Relaxed structures: CuIn2PS2

Films of CuIn2PS2 with (100) faces were cut to different thicknesses. Each has the bulk's composition, and bare surfaces. Indices refer to the conventional cell of the ordered crystal (I-4m2). The in-plane lattice was held at the bulk's, and all atoms relaxed.

The (100) surface of CuIn2PS2 (I-4m2), 4.0 Å film, relaxed in PBEsol (VASP):
12
Lattice="4.0166 0 0 0 16.5852 0 0 0 15.0074" pbc="T T F"
S 0 15.044 5.332
In 2.008 14.375 6.602
P 0 4.312 6.666
Cu 0 16.544 7.028
S 0 8.929 7.161
In 2.008 2.99 7.34
In 0 11.283 7.667
S 2.008 0.636 7.846
Cu 2.008 8.251 7.979
P 2.008 12.604 8.342
In 0 6.083 8.405
S 2.008 6.752 9.676

The (100) surface of CuIn2PS2 (I-4m2), 6.0 Å film, relaxed in PBEsol (VASP):
18
Lattice="4.0166 0 0 0 16.5852 0 0 0 17.0149" pbc="T T F"
P 0 4.165 6.196
S 0 9.37 6.414
S 0 15.478 6.373
In 2.008 2.862 6.802
In 2.008 14.12 6.825
Cu 2.008 8.602 6.988
S 2.008 0.994 8.507
In 0 5.374 8.507
S 2.008 6.92 8.507
In 0 10.61 8.507
P 2.008 12.27 8.507
Cu 0 16.344 8.507
Cu 2.008 8.602 10.027
In 2.008 2.862 10.213
In 2.008 14.12 10.19
S 0 9.37 10.601
S 0 15.478 10.642
P 0 4.165 10.819

The (100) surface of CuIn2PS2 (I-4m2), 8.0 Å film, relaxed in PBEsol (VASP):
24
Lattice="4.0166 0 0 0 16.5852 0 0 0 19.0223" pbc="T T F"
P 0 3.829 6.062
S 0 9.422 6.314
S 0 15.64 6.489
Cu 2.008 8.686 6.898
In 2.008 2.681 6.989
In 2.008 14.536 7.383
In 0 5.378 8.076
In 0 10.92 8.193
S 2.008 6.907 8.318
P 2.008 12.419 8.663
Cu 0 16.369 8.722
S 2.008 1.018 8.807
S 0 9.31 10.216
Cu 2.008 8.076 10.3
P 0 4.126 10.359
S 0 15.2 10.704
In 2.008 2.627 10.83
In 2.008 13.67 10.946
In 0 6.243 11.64
In 0 10.974 12.034
Cu 0 0.393 12.125
S 2.008 7.347 12.533
S 2.008 1.129 12.708
P 2.008 12.122 12.96
